Relaxed structures from a DFT study of interstitial Fe in BN (P63/mmc)

They can include metastable forms and reference structures, such as a clean host or a free molecule. Learned potentials proposed many of the starting structures, and made any amorphous part.

A periodic cell (B48FeN48, charge +2), relaxed in r2SCAN+rVV10 with forces of up to 0.13 eV/Å left:
97
Lattice="3.7508 -6.4965 6.5286 -7.5016 0 6.5286 -5.001 -8.662 0" pbc="T T T"
Fe -5.001 -8.659 0.016
N -6.233 -7.951 1.575
N -3.764 -7.953 1.576
B -2.475 -7.207 1.574
N -2.502 -5.778 1.598
B -1.245 -5.058 1.603
N -1.248 -3.608 1.6
B 0.003 -2.916 1.576
N 0 -1.428 1.573
B -3.713 -9.409 1.707
B -4.998 -7.179 1.709
N -5.002 -5.763 1.688
B -3.747 -5.047 1.653
N -3.752 -3.613 1.667
B -2.507 -2.899 1.656
N -2.511 -1.454 1.693
B -1.286 -0.744 1.708
B -3.762 -12.259 4.899
N -2.501 -11.55 4.948
N -5.005 -11.545 4.885
B -7.5 -10.109 4.912
B -5.004 -10.102 4.892
B -2.502 -10.1 4.925
N -8.756 -9.381 4.939
N -6.254 -9.383 4.877
N -3.751 -9.385 4.883
N -1.25 -9.383 4.94
B -8.74 -7.938 4.889
B -6.249 -7.94 4.879
B -3.75 -7.94 4.887
B -1.256 -7.94 4.925
N -7.499 -7.218 4.865
N -5 -7.22 4.864
N -2.5 -7.219 4.889
N 0.002 -7.217 4.948
B -7.499 -5.775 4.867
B -4.999 -5.777 4.881
B -2.505 -5.775 4.89
B -0.016 -5.772 4.898
N -6.25 -5.055 4.872
N -3.752 -5.052 4.889
N -1.255 -5.052 4.889
N 1.235 -5.043 4.868
B -6.247 -3.621 4.89
B -3.748 -3.612 4.913
B -1.254 -3.608 4.892
N -5.005 -2.885 4.94
N -2.503 -2.886 4.907
B -4.979 -1.457 4.973
B -3.774 -13.706 8.104
N -3.75 -12.279 8.134
N -8.754 -7.944 8.129
B -7.497 -7.219 8.145
N -7.502 -5.776 8.133
N 0.002 -5.781 8.136
B -6.248 -5.063 8.144
N -6.252 -3.612 8.129
N -6.249 -12.278 8.159
B -7.497 -11.555 8.175
B -5.005 -11.549 8.154
B -2.509 -11.54 8.184
N -9.987 -10.115 8.215
N -7.497 -10.112 8.18
N -5.001 -10.11 8.173
N -2.501 -10.106 8.196
B -8.735 -9.389 8.178
B -6.249 -9.387 8.173
B -3.754 -9.386 8.184
B -1.253 -9.384 8.204
N -6.254 -7.943 8.174
N -3.754 -7.943 8.195
N -1.256 -7.942 8.203
B -5.004 -7.223 8.173
B -2.506 -7.221 8.183
B -0.013 -7.225 8.187
N -5 -5.779 8.178
N -2.502 -5.778 8.185
B -3.75 -5.055 8.171
B -1.255 -5.055 8.155
N -3.75 -3.612 8.183
B -4.994 -2.899 8.177
B -7.468 -14.414 11.379
N -6.241 -13.707 11.391
B -6.246 -12.262 11.427
N -5.001 -11.548 11.412
B -5.005 -10.113 11.427
N -3.751 -9.394 11.393
B -3.752 -7.979 11.379
B -5.041 -5.75 11.381
N -8.754 -13.731 11.514
B -8.754 -12.242 11.508
N -7.503 -11.55 11.484
B -7.507 -10.101 11.477
N -6.25 -9.381 11.485
B -6.276 -7.952 11.507
N -4.987 -7.206 11.513
N -2.518 -7.207 11.512

A periodic cell (B48FeN48, charge +2, net moment 2 μB), relaxed in r2SCAN+rVV10 with forces of up to 0.21 eV/Å left:
97
Lattice="3.7508 -6.4965 6.5286 -7.5016 0 6.5286 -5.001 -8.662 0" pbc="T T T"
Fe -5.001 -8.663 0.01
N -6.23 -7.957 1.606
B -1.247 -5.058 1.639
N -3.757 -7.949 1.711
B -2.478 -7.211 1.671
N -5.002 -5.765 1.724
N -2.503 -5.779 1.655
B -3.747 -5.047 1.69
N -3.753 -3.611 1.677
N -1.251 -3.611 1.651
B -2.507 -2.899 1.688
B 0.001 -2.915 1.659
N -2.512 -1.452 1.725
N 0 -1.438 1.693
B -3.713 -9.408 1.816
B -4.995 -7.181 1.773
B -1.283 -0.75 1.786
B -0.015 -5.773 4.85
N 1.238 -5.044 4.788
B -3.759 -12.259 4.856
N -5.004 -11.547 4.884
N -2.501 -11.549 4.895
B -7.499 -10.108 4.935
B -5.002 -10.104 4.911
B -2.501 -10.1 4.914
N -8.757 -9.382 4.95
N -6.252 -9.383 4.906
N -3.751 -9.384 4.9
N -1.249 -9.383 4.923
B -8.74 -7.939 4.889
B -6.248 -7.94 4.911
B -3.749 -7.94 4.915
B -1.256 -7.94 4.91
N -7.499 -7.219 4.885
N -4.999 -7.219 4.898
N -2.5 -7.218 4.907
N 0 -7.217 4.887
B -7.499 -5.775 4.879
B -4.999 -5.776 4.908
B -2.503 -5.774 4.907
N -6.25 -5.054 4.891
N -3.752 -5.052 4.916
N -1.253 -5.051 4.886
B -6.247 -3.62 4.889
B -3.748 -3.613 4.934
B -1.254 -3.608 4.9
N -5.005 -2.883 4.949
N -2.503 -2.885 4.929
B -4.982 -1.456 4.969
B -3.771 -13.705 8.106
N -6.25 -12.275 8.142
N -3.748 -12.277 8.124
B -5.005 -11.548 8.138
N 0.005 -5.779 8.124
B -1.254 -5.053 8.137
B -7.499 -11.552 8.172
B -2.506 -11.54 8.185
N -7.499 -10.109 8.186
N -5.001 -10.109 8.155
N -2.503 -10.106 8.182
B -8.738 -9.387 8.224
B -6.249 -9.387 8.164
B -3.754 -9.384 8.163
B -1.254 -9.385 8.196
N -8.753 -7.944 8.187
N -6.253 -7.943 8.164
N -3.754 -7.941 8.173
N -1.254 -7.942 8.188
B -7.497 -7.22 8.162
B -5.004 -7.221 8.156
B -2.505 -7.22 8.16
B -0.013 -7.222 8.186
N -7.503 -5.777 8.151
N -5.002 -5.777 8.171
N -2.501 -5.778 8.165
B -6.252 -5.06 8.159
B -3.751 -5.057 8.161
N -6.252 -3.611 8.18
N -3.749 -3.614 8.188
B -4.994 -2.902 8.218
N -9.991 -10.117 8.287
B -7.47 -14.411 11.292
B -3.758 -7.979 11.305
B -5.04 -5.753 11.262
N -8.753 -13.723 11.385
N -6.241 -13.708 11.352
B -6.246 -12.261 11.39
B -8.754 -12.245 11.419
N -7.502 -11.55 11.426
N -5 -11.549 11.399
B -7.506 -10.102 11.437
B -5.006 -10.114 11.387
N -6.25 -9.382 11.421
N -3.751 -9.395 11.353
B -6.274 -7.95 11.406
N -4.996 -7.211 11.367
N -2.523 -7.203 11.471

A periodic cell (B48FeN48, charge +2, net moment 4 μB), relaxed in r2SCAN+rVV10 with forces of up to 0.19 eV/Å left:
97
Lattice="3.7508 -6.4965 6.5286 -7.5016 0 6.5286 -5.001 -8.662 0" pbc="T T T"
B -1.245 -5.052 1.629
N -1.248 -3.604 1.643
N -3.755 -7.944 1.747
B -2.476 -7.205 1.687
N -5.001 -5.761 1.748
N -2.5 -5.773 1.658
B -3.745 -5.044 1.693
N -3.749 -3.608 1.668
B -2.504 -2.894 1.69
B 0.002 -2.906 1.655
N 0.003 -1.426 1.715
N -6.245 -7.942 1.751
B -5.001 -7.177 1.842
N -2.51 -1.447 1.756
B -1.288 -0.736 1.848
B -3.709 -9.401 1.861
B -8.739 -7.938 4.842
B -0.018 -5.772 4.834
N 1.237 -5.045 4.76
B -6.246 -3.618 4.843
B -4.981 -1.455 4.844
B -3.76 -12.259 4.85
N -2.501 -11.552 4.895
N -5.002 -11.543 4.894
B -7.5 -10.105 4.91
B -5.003 -10.1 4.924
B -2.501 -10.102 4.922
N -8.755 -9.38 4.876
N -6.253 -9.379 4.91
N -3.75 -9.383 4.917
N -1.251 -9.384 4.923
B -6.247 -7.936 4.916
B -3.748 -7.938 4.93
B -1.256 -7.941 4.908
N -7.499 -7.216 4.88
N -4.997 -7.217 4.913
N -2.499 -7.215 4.915
N -0.001 -7.215 4.864
B -7.5 -5.773 4.872
B -4.999 -5.773 4.911
B -2.505 -5.772 4.91
N -6.251 -5.053 4.882
N -3.752 -5.049 4.915
N -1.254 -5.049 4.886
B -3.746 -3.609 4.906
B -1.252 -3.606 4.9
N -5.002 -2.885 4.876
N -2.5 -2.883 4.914
Fe 3.75 -6.495 6.527
N -6.253 -12.273 8.139
B -5.007 -11.547 8.148
N -5.001 -10.107 8.139
B -6.248 -9.384 8.143
B -3.754 -9.384 8.143
N -6.254 -7.941 8.139
N -3.755 -7.94 8.141
B -7.497 -7.216 8.146
B -5.005 -7.219 8.124
B -2.506 -7.22 8.138
N -7.502 -5.773 8.131
N -5.003 -5.774 8.137
N -2.5 -5.777 8.144
B -6.251 -5.054 8.131
B -3.75 -5.056 8.13
B -1.253 -5.051 8.144
B -3.773 -13.701 8.21
N -3.75 -12.271 8.178
B -7.501 -11.55 8.154
B -2.507 -11.538 8.211
N -7.498 -10.107 8.168
N -2.502 -10.103 8.171
B -8.735 -9.384 8.22
B -1.252 -9.383 8.182
N -8.752 -7.941 8.189
N -1.255 -7.94 8.174
B -0.014 -7.219 8.212
N 0.002 -5.777 8.178
N -6.252 -3.604 8.159
N -3.751 -3.613 8.16
B -4.993 -2.897 8.203
N -9.99 -10.111 8.293
B -7.465 -14.42 11.206
B -3.752 -7.98 11.212
B -5.045 -5.756 11.192
N -8.756 -13.73 11.338
N -6.242 -13.709 11.298
N -3.752 -9.396 11.306
N -4.998 -7.212 11.306
N -2.508 -7.214 11.303
B -8.755 -12.251 11.399
B -6.249 -12.262 11.364
N -7.505 -11.553 11.41
N -5.003 -11.549 11.387
B -7.508 -10.105 11.425
B -5.008 -10.113 11.361
N -6.253 -9.383 11.396
B -6.277 -7.952 11.367

A periodic cell (B48FeN48, net moment 2 μB), relaxed in r2SCAN+rVV10:
97
Lattice="3.7508 -6.4965 6.5286 -7.5016 0 6.5286 -5.001 -8.662 0" pbc="T T T"
N -2.5 -5.773 1.643
B -1.25 -5.051 1.632
N -3.754 -3.607 1.645
N -1.251 -3.608 1.646
B -3.734 -9.392 1.707
B -5.001 -7.199 1.704
B -2.492 -7.214 1.667
N -5.002 -5.758 1.676
B -3.752 -5.048 1.653
B -2.505 -2.888 1.656
B 0.001 -2.894 1.671
N -2.514 -1.45 1.68
B -1.265 -0.729 1.707
N -6.255 -7.937 1.753
N -3.747 -7.937 1.751
N 0.001 -1.446 1.756
N 1.234 -5.043 4.846
B -3.759 -12.267 4.878
N -5.006 -11.544 4.899
N -2.503 -11.548 4.886
B -7.502 -10.105 4.905
B -5.004 -10.102 4.914
B -2.502 -10.104 4.907
N -8.752 -9.382 4.887
N -6.253 -9.381 4.917
N -3.751 -9.383 4.92
N -1.251 -9.382 4.907
B -8.747 -7.937 4.878
B -6.25 -7.939 4.911
B -3.751 -7.94 4.917
B -1.252 -7.938 4.905
N -7.498 -7.217 4.895
N -4.999 -7.218 4.915
N -2.501 -7.217 4.911
N -0.002 -7.216 4.887
B -7.502 -5.775 4.891
B -5.001 -5.776 4.906
B -2.504 -5.773 4.905
B -0.008 -5.77 4.877
N -6.25 -5.057 4.895
N -3.752 -5.052 4.904
N -1.257 -5.05 4.895
B -6.252 -3.615 4.875
B -3.753 -3.609 4.898
B -1.254 -3.606 4.9
N -5.002 -2.886 4.882
N -2.503 -2.886 4.904
B -4.995 -1.446 4.856
Fe 3.75 -6.495 6.526
N -6.25 -12.272 8.148
N -5 -10.105 8.149
B -6.249 -9.383 8.149
B -3.751 -9.381 8.149
N -6.25 -7.94 8.143
N -3.753 -7.939 8.139
B -7.499 -7.217 8.149
B -5.001 -7.216 8.137
B -2.503 -7.218 8.143
N -7.502 -5.774 8.148
N -5.001 -5.773 8.134
N -2.501 -5.775 8.137
B -6.25 -5.053 8.147
B -3.749 -5.054 8.14
B -1.251 -5.053 8.148
B -3.758 -13.71 8.197
N -3.752 -12.27 8.171
B -7.499 -11.55 8.152
B -5.001 -11.547 8.154
B -2.501 -11.543 8.178
N -9.986 -10.113 8.206
N -7.497 -10.107 8.158
N -2.503 -10.102 8.159
B -8.745 -9.386 8.176
B -1.252 -9.382 8.163
N -8.75 -7.94 8.167
N -1.254 -7.939 8.159
B -0.005 -7.22 8.176
N -0.001 -5.775 8.166
N -6.25 -3.609 8.168
N -3.747 -3.612 8.153
B -4.995 -2.889 8.174
B -7.488 -14.427 11.346
N -8.754 -13.71 11.297
B -3.752 -7.957 11.349
N -5.005 -7.219 11.302
N -2.498 -7.219 11.3
B -5.019 -5.764 11.346
N -6.238 -13.707 11.374
B -8.754 -12.262 11.383
B -6.248 -12.27 11.399
N -7.502 -11.548 11.409
N -5.001 -11.549 11.41
B -7.504 -10.105 11.424
B -5.001 -10.108 11.401
N -6.253 -9.383 11.412
N -3.75 -9.399 11.377
B -6.259 -7.943 11.387

A periodic cell (B48FeN48, charge -2), relaxed in r2SCAN+rVV10 with forces of up to 0.17 eV/Å left:
97
Lattice="3.7508 -6.4965 6.5286 -7.5016 0 6.5286 -5.001 -8.662 0" pbc="T T T"
N -4.995 -5.771 1.531
B -3.758 -9.371 1.608
B -5.003 -7.237 1.577
N -2.488 -5.763 1.637
B -3.751 -5.056 1.604
N -3.726 -7.924 1.704
B -2.492 -7.211 1.655
B -1.241 -5.037 1.659
N -3.754 -3.616 1.675
N -1.244 -3.599 1.722
B 0.006 -2.865 1.695
N -6.245 -7.942 1.845
B -2.511 -2.889 1.797
N 0.007 -1.431 1.844
B -1.303 -0.752 1.786
N -2.554 -1.476 1.976
B -3.756 -12.272 4.848
N -2.498 -11.543 4.826
B -5.002 -1.432 4.797
N -5.009 -11.541 4.885
B -7.502 -10.103 4.9
B -5.003 -10.104 4.895
B -2.495 -10.108 4.878
N -8.743 -9.38 4.873
N -6.251 -9.382 4.928
N -3.749 -9.383 4.903
N -1.247 -9.377 4.916
B -8.749 -7.939 4.861
B -6.251 -7.942 4.899
B -3.748 -7.943 4.896
B -1.238 -7.93 4.939
N -7.497 -7.219 4.896
N -4.999 -7.222 4.903
N -2.5 -7.216 4.91
B -7.501 -5.777 4.888
B -5.004 -5.78 4.887
B -2.503 -5.772 4.902
B 0.007 -5.761 4.91
N -6.248 -5.062 4.877
N -3.755 -5.054 4.893
N -1.259 -5.048 4.899
N 1.233 -5.03 4.858
B -6.259 -3.611 4.865
B -3.759 -3.606 4.89
B -1.255 -3.606 4.899
N -4.999 -2.888 4.855
N -2.505 -2.886 4.915
N 0.002 -7.207 4.975
Fe 3.135 -6.834 6.578
N -6.237 -12.267 8.121
N -3.741 -12.274 8.11
B -2.486 -11.552 8.093
B -7.487 -11.541 8.114
B -4.984 -11.547 8.118
N -9.988 -10.097 8.085
N -7.487 -10.097 8.121
N -4.99 -10.1 8.127
N -2.496 -10.104 8.123
B -8.744 -9.375 8.121
B -6.238 -9.373 8.141
B -3.74 -9.377 8.141
N -3.744 -7.933 8.143
N -4.988 -5.762 8.133
N -2.488 -5.769 8.141
B -3.735 -5.043 8.141
N -6.242 -3.593 8.131
N -3.736 -3.599 8.103
B -4.988 -2.87 8.104
B -3.734 -13.724 8.204
B -1.247 -9.384 8.176
N -8.733 -7.93 8.162
N -6.237 -7.929 8.154
N -1.255 -7.942 8.2
B -7.488 -7.207 8.164
B -4.987 -7.205 8.16
B -2.494 -7.214 8.171
N -7.487 -5.761 8.163
N 0.007 -5.779 8.231
B -1.233 -5.053 8.158
B -6.237 -5.035 8.15
B -0.005 -7.23 8.315
B -7.494 -14.428 11.242
N -8.727 -13.684 11.172
N -2.466 -7.208 11.203
N -6.237 -13.707 11.329
B -8.738 -12.269 11.286
N -4.988 -7.208 11.268
B -6.246 -12.268 11.37
N -4.996 -11.553 11.415
N -7.489 -11.534 11.355
B -7.485 -10.093 11.442
B -4.987 -10.102 11.445
N -3.741 -9.406 11.409
N -6.24 -9.381 11.507
B -6.217 -7.916 11.537
B -3.728 -7.927 11.531
B -4.978 -5.754 11.519

A periodic cell (B48FeN48, charge -2, net moment 2 μB), relaxed in r2SCAN+rVV10 with forces of up to 0.20 eV/Å left:
97
Lattice="3.7508 -6.4965 6.5286 -7.5016 0 6.5286 -5.001 -8.662 0" pbc="T T T"
B -5.013 -7.281 1.507
N -4.997 -5.787 1.505
N -2.488 -5.761 1.621
B -3.757 -5.065 1.583
B -1.245 -5.041 1.648
N -3.75 -3.614 1.637
B -3.751 -9.364 1.712
B -2.491 -7.212 1.696
N -1.247 -3.6 1.733
N -3.71 -7.922 1.807
B -2.507 -2.889 1.766
B 0.004 -2.872 1.757
N -2.524 -1.457 1.923
N -6.265 -7.933 1.997
N 0.011 -1.44 1.968
B -1.268 -0.726 2.045
N -2.497 -11.547 4.831
B -8.745 -7.934 4.842
B -5.001 -1.425 4.783
B -3.753 -12.278 4.873
N -5.007 -11.546 4.929
B -7.502 -10.102 4.933
B -2.495 -10.113 4.888
N -8.738 -9.376 4.86
N -3.749 -9.387 4.943
N -1.248 -9.381 4.875
B -6.248 -7.94 4.943
B -3.749 -7.945 4.934
B -1.247 -7.936 4.91
N -7.493 -7.217 4.92
N -4.997 -7.222 4.944
N -2.503 -7.216 4.94
N -0.007 -7.212 4.893
B -7.495 -5.775 4.885
B -5.001 -5.779 4.903
B -2.502 -5.773 4.921
B 0.01 -5.762 4.895
N -6.245 -5.057 4.884
N -3.753 -5.052 4.904
N -1.257 -5.048 4.912
N 1.238 -5.035 4.876
B -6.259 -3.605 4.877
B -3.76 -3.604 4.903
B -1.255 -3.607 4.927
N -4.999 -2.882 4.869
N -2.505 -2.885 4.93
B -5 -10.108 4.951
N -6.249 -9.384 4.986
Fe 3.069 -6.837 6.674
N -6.239 -12.265 8.121
N -3.74 -12.274 8.139
B -2.481 -11.559 8.09
B -7.489 -11.54 8.1
B -4.983 -11.548 8.121
N -9.991 -10.096 8.129
N -7.487 -10.097 8.105
N -4.987 -10.1 8.117
N -2.491 -10.106 8.108
B -8.743 -9.372 8.125
B -6.236 -9.375 8.114
B -3.736 -9.378 8.126
B -1.244 -9.383 8.143
N -6.236 -7.931 8.115
N -3.742 -7.933 8.117
B -7.487 -7.207 8.138
B -4.988 -7.205 8.128
B -2.494 -7.213 8.136
N -7.488 -5.761 8.148
N -4.991 -5.762 8.105
N -2.493 -5.769 8.103
B -6.24 -5.036 8.137
B -3.741 -5.041 8.116
N -3.739 -3.596 8.082
B -4.991 -2.871 8.119
N -8.728 -7.931 8.16
N -1.247 -7.939 8.161
B -1.242 -5.05 8.154
N -6.244 -3.592 8.152
B -3.745 -13.72 8.301
B -0.004 -7.221 8.293
N -0.004 -5.774 8.264
N -8.72 -13.684 11.1
B -7.487 -14.422 11.151
B -8.737 -12.277 11.236
N -2.462 -7.2 11.183
N -6.229 -13.702 11.258
B -6.238 -12.264 11.306
N -7.486 -11.54 11.287
B -6.244 -7.934 11.349
N -5.017 -7.222 11.254
N -4.987 -11.547 11.372
B -7.491 -10.104 11.366
B -4.982 -10.097 11.39
N -6.248 -9.387 11.384
N -3.74 -9.393 11.425
B -3.732 -7.901 11.566
B -4.955 -5.757 11.563

A periodic cell (B48FeN48, charge -1, net moment 1 μB), relaxed in r2SCAN+rVV10 with forces of up to 0.23 eV/Å left:
97
Lattice="3.7508 -6.4965 6.5286 -7.5016 0 6.5286 -5.001 -8.662 0" pbc="T T T"
B 0.009 -2.873 1.641
B -1.282 -0.74 1.591
B -3.741 -9.361 1.715
N -6.236 -7.935 1.746
B -4.983 -7.219 1.741
N -4.995 -5.769 1.664
N -2.488 -5.761 1.725
B -3.746 -5.052 1.687
B -1.245 -5.038 1.666
N -3.759 -3.613 1.679
N -1.244 -3.594 1.655
B -2.511 -2.887 1.705
N 0.016 -1.429 1.737
B -2.49 -7.209 1.797
N -2.535 -1.463 1.763
N -3.717 -7.917 1.919
B -3.757 -12.262 4.849
N 1.225 -5.027 4.795
B -6.252 -3.618 4.834
N -5.005 -11.536 4.882
N -2.498 -11.542 4.876
B -7.499 -10.1 4.901
B -4.999 -10.096 4.899
B -2.494 -10.101 4.911
N -8.749 -9.381 4.904
N -6.249 -9.378 4.912
N -3.745 -9.379 4.919
N -1.243 -9.376 4.93
B -8.748 -7.937 4.91
B -6.245 -7.937 4.904
B -3.743 -7.937 4.914
B -1.242 -7.93 4.93
N -7.496 -7.219 4.907
N -4.994 -7.217 4.914
N -2.494 -7.21 4.937
N 0.004 -7.208 4.895
B -7.498 -5.778 4.89
B -4.998 -5.776 4.899
B -2.499 -5.767 4.914
B -0.002 -5.76 4.858
N -6.246 -5.061 4.876
N -3.751 -5.049 4.903
N -1.255 -5.042 4.891
B -3.751 -3.604 4.89
B -1.251 -3.6 4.89
N -5 -2.886 4.859
N -2.501 -2.881 4.903
B -5 -1.44 4.852
Fe 3.394 -6.721 6.41
N -6.247 -12.272 8.137
N -3.748 -12.274 8.144
B -4.996 -11.551 8.135
B -7.496 -11.548 8.137
N -5 -10.107 8.129
N -2.503 -10.108 8.145
B -6.247 -9.38 8.141
B -3.75 -9.384 8.135
N -6.246 -7.937 8.137
N -3.753 -7.941 8.124
B -4.998 -7.214 8.129
N -4.996 -5.769 8.113
N -2.496 -5.774 8.141
B -3.745 -5.05 8.129
B -6.246 -5.045 8.133
N -6.244 -3.601 8.124
N -3.745 -3.606 8.126
B -4.994 -2.875 8.131
B -3.74 -13.719 8.18
B -2.494 -11.553 8.154
N -9.988 -10.098 8.166
N -7.495 -10.104 8.151
B -8.743 -9.375 8.185
B -1.254 -9.385 8.178
N -8.737 -7.932 8.236
N -1.262 -7.943 8.184
B -7.495 -7.212 8.177
B -2.505 -7.219 8.152
B -0.007 -7.229 8.224
N -7.496 -5.766 8.165
N 0.006 -5.778 8.178
B -1.242 -5.056 8.15
N -5.004 -7.217 11.15
N -8.744 -13.704 11.299
N -3.746 -9.418 11.301
B -3.757 -7.964 11.335
N -2.494 -7.217 11.295
B -7.493 -14.431 11.39
N -6.239 -13.71 11.441
B -8.746 -12.266 11.39
B -6.245 -12.273 11.437
N -4.996 -11.555 11.416
N -7.495 -11.545 11.438
B -7.492 -10.1 11.446
B -4.994 -10.113 11.375
N -6.244 -9.381 11.414
B -6.243 -7.932 11.364
B -5.021 -5.763 11.354

A periodic cell (B48FeN48, charge -1, net moment 3 μB), relaxed in r2SCAN+rVV10 with forces of up to 0.21 eV/Å left:
97
Lattice="3.7508 -6.4965 6.5286 -7.5016 0 6.5286 -5.001 -8.662 0" pbc="T T T"
Fe -4.96 -8.64 0.031
N -3.758 -3.609 1.637
B -3.742 -9.357 1.679
B -4.978 -7.222 1.689
N -5 -5.762 1.686
N -2.497 -5.768 1.721
B -3.754 -5.053 1.681
B -1.251 -5.052 1.658
N -1.253 -3.607 1.654
B -2.509 -2.891 1.664
B -0.003 -2.885 1.677
N -2.52 -1.455 1.709
N -6.257 -7.947 1.786
B -2.496 -7.215 1.829
N -0.007 -1.444 1.787
B -1.27 -0.734 1.771
N -3.72 -7.919 2.016
B -3.756 -12.261 4.847
N -2.507 -11.538 4.844
N 1.236 -5.039 4.797
B -6.251 -3.619 4.835
N -5 -2.898 4.827
B -5.005 -1.451 4.772
N -5.005 -11.542 4.909
B -7.509 -10.102 4.91
B -5.003 -10.099 4.932
B -2.504 -10.099 4.903
N -8.755 -9.385 4.873
N -6.255 -9.382 4.943
N -3.753 -9.378 4.949
N -1.25 -9.378 4.913
B -8.763 -7.935 4.887
B -6.254 -7.939 4.935
B -3.751 -7.936 4.935
B -1.248 -7.936 4.93
N -7.502 -7.219 4.914
N 0.003 -7.212 4.899
B -7.505 -5.779 4.901
B -5.001 -5.778 4.922
B -2.499 -5.773 4.939
B -0.001 -5.766 4.875
N -6.251 -5.06 4.898
N -3.75 -5.056 4.922
N -1.252 -5.047 4.917
B -3.752 -3.612 4.889
B -1.253 -3.603 4.91
N -2.503 -2.886 4.907
N -5.003 -7.218 4.952
N -2.497 -7.214 4.964
N -6.25 -12.273 8.132
B -7.501 -11.551 8.131
B -4.999 -11.552 8.143
N -5.002 -10.107 8.129
N -2.505 -10.105 8.135
B -6.253 -9.385 8.135
B -3.753 -9.383 8.121
B -1.256 -9.384 8.138
N -6.25 -7.94 8.128
N -3.754 -7.94 8.107
N -1.255 -7.941 8.123
B -5.002 -7.217 8.109
B -2.503 -7.217 8.124
N -5.002 -5.773 8.107
N -2.501 -5.775 8.108
B -3.749 -5.052 8.121
B -1.252 -5.055 8.14
B -6.252 -5.047 8.131
N -6.252 -3.604 8.148
N -3.749 -3.609 8.116
B -3.752 -13.719 8.212
N -3.75 -12.275 8.167
B -2.494 -11.551 8.17
N -9.99 -10.109 8.202
N -7.499 -10.108 8.151
B -8.751 -9.385 8.202
N -8.746 -7.939 8.242
B -7.504 -7.219 8.169
B -0.006 -7.223 8.176
N -7.5 -5.773 8.157
N -0.002 -5.778 8.17
B -4.997 -2.878 8.153
N -8.769 -13.693 11.168
N -2.492 -7.244 11.159
B -8.76 -12.268 11.304
N -3.751 -9.402 11.312
B -3.735 -7.958 11.259
N -4.997 -7.216 11.291
B -5.008 -5.751 11.26
N -6.242 -13.707 11.412
B -6.252 -12.28 11.402
N -7.504 -11.547 11.386
N -5 -11.55 11.408
B -7.502 -10.108 11.417
B -5.001 -10.111 11.379
N -6.25 -9.381 11.402
B -6.25 -7.938 11.388
B -7.518 -14.447 11.505

A periodic cell (B48FeN48, charge +1, net moment 3 μB), relaxed in r2SCAN+rVV10:
97
Lattice="3.7508 -6.4965 6.5286 -7.5016 0 6.5286 -5.001 -8.662 0" pbc="T T T"
Fe -5.002 -8.663 0.008
B -1.247 -5.058 1.643
B -2.483 -7.213 1.694
N -5.002 -5.765 1.727
N -2.5 -5.777 1.665
B -3.749 -5.05 1.686
N -3.752 -3.612 1.664
N -1.25 -3.613 1.659
B -2.504 -2.896 1.681
B 0.002 -2.909 1.686
N -2.511 -1.453 1.721
B -3.724 -9.402 1.789
N -6.254 -7.942 1.767
N -3.748 -7.943 1.768
B -5.001 -7.193 1.792
N 0.001 -1.45 1.763
B -1.275 -0.739 1.788
N 1.237 -5.044 4.824
B -3.758 -12.263 4.879
N -5.004 -11.546 4.91
N -2.503 -11.547 4.897
B -7.5 -10.106 4.915
B -5.003 -10.103 4.931
B -2.503 -10.101 4.924
N -8.752 -9.382 4.887
N -6.252 -9.382 4.924
N -3.752 -9.382 4.931
N -1.251 -9.382 4.923
B -8.745 -7.938 4.873
B -6.251 -7.939 4.925
B -3.751 -7.939 4.935
B -1.255 -7.939 4.916
N -7.5 -7.217 4.9
N -5.001 -7.218 4.926
N -2.502 -7.217 4.924
N -0.002 -7.216 4.885
B -7.501 -5.774 4.894
B -5.001 -5.775 4.918
B -2.503 -5.774 4.918
B -0.011 -5.771 4.871
N -6.251 -5.054 4.898
N -3.752 -5.053 4.917
N -1.254 -5.051 4.903
B -6.249 -3.616 4.866
B -3.749 -3.611 4.908
B -1.254 -3.607 4.912
N -5.001 -2.887 4.881
N -2.502 -2.886 4.916
B -4.986 -1.453 4.853
N -3.752 -7.942 8.149
B -5.002 -7.222 8.139
B -2.502 -7.222 8.149
N -5 -5.778 8.143
B -3.749 -5.057 8.144
B -3.767 -13.708 8.221
N -6.25 -12.275 8.158
N -3.752 -12.273 8.193
B -7.499 -11.554 8.163
B -5.004 -11.549 8.166
B -2.504 -11.544 8.209
N -9.99 -10.116 8.25
N -7.499 -10.11 8.172
N -5.001 -10.108 8.157
N -2.502 -10.106 8.177
B -8.742 -9.389 8.204
B -6.25 -9.387 8.157
B -3.752 -9.385 8.157
B -1.252 -9.386 8.181
N -8.751 -7.944 8.189
N -6.251 -7.944 8.15
N -1.252 -7.943 8.174
B -7.498 -7.221 8.159
B -0.008 -7.222 8.202
N -7.502 -5.778 8.152
N -2.501 -5.779 8.15
N -0.001 -5.778 8.187
B -6.25 -5.06 8.15
B -1.253 -5.054 8.159
N -6.25 -3.614 8.177
N -3.749 -3.615 8.165
B -4.995 -2.897 8.196
B -7.478 -14.421 11.286
N -8.754 -13.711 11.31
N -3.751 -9.395 11.347
B -3.752 -7.967 11.282
N -5.005 -7.218 11.306
N -2.499 -7.219 11.307
B -5.029 -5.759 11.285
N -6.242 -13.708 11.354
B -8.754 -12.252 11.388
B -6.249 -12.265 11.393
N -7.503 -11.548 11.415
N -5.001 -11.549 11.411
B -7.506 -10.103 11.431
B -5.004 -10.111 11.389
N -6.252 -9.383 11.409
B -6.27 -7.948 11.38
